Relaxed structures: La2Ni3ZnSi4

One point defect at a time was put into La2Ni3ZnSi4: Si vacancy (site 3 of 3); Si-on-Ni antisite (4-fold site); Si interstitial. The perfect cell has 30 atoms. Its lattice was held, and the atoms relaxed.

La2Ni3ZnSi4 (P-4m2), relaxed in r2SCAN:
{"group": "P-4m2", "cell": {"a": 4.106, "c": 9.81}, "sites": [["La", "2g", 0, 0.5, 0.2554], ["Ni", "1a", 0, 0, 0], ["Ni", "2g", 0, 0.5, 0.6162], ["Si", "1c", 0.5, 0.5, 0.5], ["Si", "1d", 0, 0, 0.5], ["Si", "2g", 0, 0.5, 0.8615], ["Zn", "1b", 0.5, 0.5, 0]]}

La2Ni3ZnSi4 (P-4m2), relaxed in PBEsol:
{"group": "P-4m2", "cell": {"a": 4.077, "c": 9.703}, "sites": [["La", "2g", 0, 0.5, 0.2551], ["Ni", "1a", 0, 0, 0], ["Ni", "2g", 0, 0.5, 0.6169], ["Si", "1c", 0.5, 0.5, 0.5], ["Si", "1d", 0, 0, 0.5], ["Si", "2g", 0, 0.5, 0.8606], ["Zn", "1b", 0.5, 0.5, 0]]}

A neutral Si vacancy (site 3 of 3) in La2Ni3ZnSi4 (P-4m2), 30-atom cell, relaxed in r2SCAN:
29
Lattice="4.1056 -4.1056 0 -8.2112 -4.1056 0 0 0 -9.8102" pbc="T T T"
Zn -2.058 -6.149 -9.791
Ni 0 -4.106 -9.806
Zn 2.058 -2.062 -9.791
Ni -4.084 -3.826 -9.683
Ni -0.021 -0.28 -9.683
Si -6.158 -4.106 -8.497
Si -2.059 -4.119 -8.463
Si 2.059 -4.092 -8.463
La -4.106 -6.158 -7.347
La 0.017 -6.128 -7.308
La -0.017 -2.083 -7.308
Ni -6.158 -4.106 -6.094
Ni -2.063 -4.113 -6.024
Ni 2.063 -4.098 -6.024
Si -1.976 -6.193 -4.912
Si 0 -4.106 -4.874
Si -4.149 -4.019 -4.918
Si -2.053 -2.053 -4.883
Si 1.976 -2.018 -4.912
Si 0.044 -0.087 -4.918
Ni -4.106 -6.158 -4.042
Ni 0.017 -6.131 -3.72
Ni -0.017 -2.08 -3.72
La -6.158 -4.106 -2.482
La -2.138 -4.14 -2.505
La 2.138 -4.071 -2.505
Si -0.017 -6.073 -1.363
Si 0.017 -2.138 -1.363
Zn -2.053 -2.053 -0.003

A neutral Si vacancy (site 3 of 3) in La2Ni3ZnSi4 (P-4m2), 30-atom cell, relaxed in PBEsol:
29
Lattice="4.0768 -4.0768 0 -8.1537 -4.0769 0 0 0 -9.7033" pbc="T T T"
Ni 0 -4.077 -9.686
Ni -4.06 -3.922 -9.608
Ni -0.017 -0.155 -9.608
Si -6.115 -4.077 -8.384
Si -2.03 -4.099 -8.365
Si 2.03 -4.055 -8.365
La 0.007 -6.1 -7.262
La -0.007 -2.054 -7.262
La -4.077 -6.115 -7.219
Ni -6.115 -4.077 -6.017
Ni -2.039 -4.078 -5.982
Ni 2.039 -4.076 -5.982
Si -1.968 -6.128 -4.855
Si -4.098 -3.997 -4.863
Si 1.968 -2.025 -4.855
Si 0.021 -0.079 -4.863
Si 0 -4.077 -4.826
Si -2.038 -2.038 -4.838
Ni -4.077 -6.115 -3.94
Ni 0.017 -6.089 -3.662
Ni -0.017 -2.065 -3.662
La -6.115 -4.077 -2.479
La -2.107 -4.091 -2.468
La 2.107 -4.062 -2.468
Si -0.06 -6.051 -1.306
Si 0.06 -2.102 -1.306
Zn -5.915 -6.106 -0.033
Zn -2.239 -6.125 -0.033
Zn -2.038 -2.038 -0.001

A neutral Si-on-Ni antisite (4-fold site) in La2Ni3ZnSi4 (P-4m2), 30-atom cell, relaxed in r2SCAN:
{"group": "C222", "cell": {"a": 5.806, "b": 17.419, "c": 9.81}, "sites": [["La", "4k", 0.25, 0.25, 0.2586], ["La", "8l", 0.2492, 0.0831, 0.7424], ["Ni", "4g", 0, 0.3341, 0], ["Ni", "4k", 0.25, 0.25, 0.6138], ["Ni", "8l", 0.2494, 0.0828, 0.3828], ["Si", "2a", 0, 0, 0], ["Si", "2c", 0, 0.5, 0.5], ["Si", "2d", 0, 0, 0.5], ["Si", "4h", 0, 0.1658, 0.5], ["Si", "4h", 0, 0.3346, 0.5], ["Si", "4k", 0.25, 0.25, 0.8569], ["Si", "8l", 0.241, 0.4121, 0.1417], ["Zn", "2b", 0, 0.5, 0], ["Zn", "4g", 0, 0.1719, 0]]}

A neutral Si-on-Ni antisite (4-fold site) in La2Ni3ZnSi4 (P-4m2), 30-atom cell, relaxed in PBEsol:
{"group": "C222", "cell": {"a": 5.765, "b": 17.297, "c": 9.703}, "sites": [["La", "4k", 0.25, 0.25, 0.2582], ["La", "8l", 0.2484, 0.0828, 0.743], ["Ni", "4g", 0, 0.3332, 0], ["Ni", "4k", 0.25, 0.25, 0.6146], ["Ni", "8l", 0.2496, 0.0829, 0.3825], ["Si", "2a", 0, 0, 0], ["Si", "2c", 0, 0.5, 0.5], ["Si", "2d", 0, 0, 0.5], ["Si", "4h", 0, 0.166, 0.5], ["Si", "4h", 0, 0.3344, 0.5], ["Si", "4k", 0.25, 0.25, 0.8564], ["Si", "8l", 0.2392, 0.4116, 0.1429], ["Zn", "2b", 0, 0.5, 0], ["Zn", "4g", 0, 0.1712, 0]]}

A neutral Si interstitial in La2Ni3ZnSi4 (P-4m2), 30-atom cell, relaxed in r2SCAN:
31
Lattice="4.1056 -4.1056 0 -8.2112 -4.1056 0 0 0 -9.8102" pbc="T T T"
Si -6.165 -4.166 -8.611
Si 2.119 -4.106 -8.635
Si -1.914 -4.045 -8.611
Ni -4.039 -4.106 -7.759
La 0.066 -2.053 -7.437
La -4.049 -6.451 -7.35
La 0.076 -5.866 -7.35
Ni -6.073 -4.136 -6.205
Ni -2.006 -4.075 -6.205
Ni 2.119 -4.106 -6.132
Si -1.987 -6.158 -5.051
Si -4.039 -4.106 -5.109
Si -6.126 -6.154 -5.027
Si -8.098 -4.171 -4.998
Si 0.02 -4.04 -4.998
Si -1.953 -2.057 -5.027
Ni -4.037 -6.154 -3.934
Ni -4.041 -2.057 -3.934
Ni 0.066 -2.053 -3.872
La -6.07 -4.11 -2.663
La -2.009 -4.101 -2.663
La 2.119 -4.106 -2.672
Si -4.046 -6.262 -1.577
Si 0.073 -6.055 -1.577
Si 0.066 -2.053 -1.541
Zn -1.987 -6.158 -0.156
Ni -8.145 -4.096 -0.167
Si -4.039 -4.106 -0.249
Ni 0.067 -4.116 -0.167
Zn 2.08 -2.113 -0.179
Zn -1.947 -1.992 -0.179

A neutral Si interstitial in La2Ni3ZnSi4 (P-4m2), 30-atom cell, relaxed in PBEsol:
31
Lattice="4.0768 -4.0768 0 -8.1537 -4.0769 0 0 0 -9.7033" pbc="T T T"
Si -6.138 -4.143 -8.509
Si 2.104 -4.077 -8.521
Si -1.884 -4.011 -8.509
Ni -4.011 -4.077 -7.669
La 0.066 -2.038 -7.356
La -4.018 -6.405 -7.278
La 0.073 -5.825 -7.278
Ni -6.035 -4.107 -6.14
Ni 2.104 -4.077 -6.081
Ni -1.987 -4.047 -6.14
Si -4.011 -4.077 -5.051
Si -6.078 -6.115 -4.972
Si -1.973 -6.115 -4.996
Si -1.944 -2.039 -4.972
Si -8.048 -4.137 -4.941
Si 0.026 -4.017 -4.941
Ni -4.01 -6.111 -3.888
Ni -4.013 -2.043 -3.888
Ni 0.066 -2.038 -3.826
La -6.023 -4.083 -2.632
La -2 -4.071 -2.632
La 2.104 -4.077 -2.642
Si -4.014 -6.231 -1.572
Si 0.068 -6 -1.572
Si 0.066 -2.038 -1.524
Si -4.011 -4.077 -0.262
Ni -8.097 -4.076 -0.163
Ni 0.074 -4.078 -0.163
Zn 2.077 -2.1 -0.176
Zn -1.945 -1.977 -0.176
Zn -1.973 -6.115 -0.149
